Relaxed structures: K3ReH6

Films of K3ReH6 with (110) faces were cut to different thicknesses. Each has the bulk's composition, and bare surfaces. The in-plane lattice was held at the bulk's, and all atoms relaxed.

K3ReH6 (Fm-3m), spin-polarized, relaxed in PBEsol (GPAW):
{"group": "Fm-3m", "cell": {"a": 8.438}, "sites": [["H", "24e", 0, 0, 0.2906], ["K", "4a", 0, 0, 0], ["K", "8c", 0.25, 0.25, 0.25], ["Re", "4b", 0, 0, 0.5]]}

The (110) surface of K3ReH6 (Fm-3m), 6.0 Å film, spin-polarized, relaxed in PBEsol (GPAW):
20
Lattice="5.9667 0 0 0 8.4382 0 0 0 18.4998" pbc="T T F"
H 2.008 0 6.941
H 3.959 0 6.941
K 2.983 4.219 7.495
K 0 1.769 7.764
K 0 6.67 7.764
H 2.983 1.697 7.939
H 2.983 6.741 7.939
Re 2.983 0 8.351
H 1.367 0 8.974
H 4.6 0 8.974
H 1.616 4.219 9.526
H 4.35 4.219 9.526
Re 0 4.219 10.148
H 0 2.522 10.561
H 0 5.916 10.561
K 2.983 2.45 10.736
K 2.983 5.988 10.736
K 0 0 11.005
H 0.976 4.219 11.559
H 4.991 4.219 11.559

The (110) surface of K3ReH6 (Fm-3m), 9.0 Å film, spin-polarized, relaxed in PBEsol (GPAW):
30
Lattice="5.9667 0 0 0 8.4382 0 0 0 21.4963" pbc="T T F"
H 1.321 0 7.422
H 4.646 0 7.422
K 2.983 4.219 7.732
H 2.983 1.767 7.79
H 2.983 6.671 7.79
Re 2.983 0 7.893
K 0 2.033 8.035
K 0 6.405 8.035
H 2.114 0 9.324
H 3.852 0 9.324
H 1.248 4.219 9.48
H 4.719 4.219 9.48
K 0 0 10.748
K 2.983 2.241 10.748
H 0 2.444 10.748
Re 0 4.219 10.748
H 0 5.994 10.748
K 2.983 6.197 10.748
H 1.248 4.219 12.016
H 4.719 4.219 12.016
H 2.114 0 12.172
H 3.852 0 12.172
K 0 2.033 13.462
K 0 6.405 13.462
Re 2.983 0 13.603
H 2.983 1.767 13.706
H 2.983 6.671 13.706
K 2.983 4.219 13.764
H 1.321 0 14.074
H 4.646 0 14.074
